Relaxed structures: SrAlGeH

In SrAlGeH, a fraction x of the Sr atoms was replaced by Pb. Every composition used one cell of 12 atoms with 3 of these sites, and the atoms and the lattice relaxed.

SrAlGeH (P3m1), relaxed in LDA (GPAW):
{"group": "P3m1", "cell": {"a": 4.199, "c": 4.776}, "sites": [["Al", "1a", 0, 0, 0.5372], ["Ge", "1c", "2/3", "1/3", 0.4367], ["H", "1a", 0, 0, 0.9029], ["Sr", "1b", "1/3", "2/3", 0.994]]}

Sr2PbAl3Ge3H3 (R3), relaxed in PBEsol (our DFT code):
{"group": "R3", "cell": {"a": 7.31, "c": 14.636}, "sites": [["Al", "9b", 0.0013, 0.6761, 0.4858], ["Ge", "9b", 0.0101, 0.3381, 0.8573], ["H", "9b", 0.0037, 0.6764, 0.7007], ["Pb", "3a", 0, 0, 0.3247], ["Sr", "3a", 0, 0, 0.0032], ["Sr", "3a", 0, 0, 0.6701]]}

Sr2PbAl3Ge3H3 (R3), relaxed in LDA (GPAW):
{"group": "R3", "cell": {"a": 7.252, "c": 14.473}, "sites": [["Al", "9b", 0.0016, 0.677, 0.819], ["Ge", "9b", 0.0109, 0.3385, 0.1912], ["H", "9b", 0.0031, 0.6759, 0.0334], ["Pb", "3a", 0, 0, 0.6579], ["Sr", "3a", 0, 0, 0.0036], ["Sr", "3a", 0, 0, 0.3368]]}

SrPb2Al3Ge3H3 (R3), relaxed in PBEsol (our DFT code) (doubtful: two programs disagree under PBEsol):
{"group": "R3", "cell": {"a": 7.301, "c": 14.575}, "sites": [["Al", "9b", 0.0117, 0.6752, 0.8181], ["Ge", "9b", 0.0056, 0.3262, 0.5273], ["H", "9b", 0.0001, 0.6574, 0.7], ["Pb", "3a", 0, 0, 0.665], ["Pb", "3a", 0, 0, 0.9895], ["Sr", "3a", 0, 0, 0.3384]]}

PbAlGeH (P3m1), relaxed in r2SCAN (our DFT code) (doubtful: two programs disagree under PBEsol):
{"group": "P3m1", "cell": {"a": 4.198, "c": 5.074}, "sites": [["Al", "1a", 0, 0, 0.549], ["Ge", "1c", "2/3", "1/3", 0.407], ["H", "1a", 0, 0, 0.8806], ["Pb", "1b", "1/3", "2/3", 0.0341]]}

PbAlGeH (P3m1), relaxed in PBEsol (our DFT code) (doubtful: two programs disagree under PBEsol):
{"group": "P3m1", "cell": {"a": 4.211, "c": 4.791}, "sites": [["Al", "1a", 0, 0, 0.5475], ["Ge", "1c", "2/3", "1/3", 0.4086], ["H", "1a", 0, 0, 0.9079], ["Pb", "1b", "1/3", "2/3", 0.0068]]}
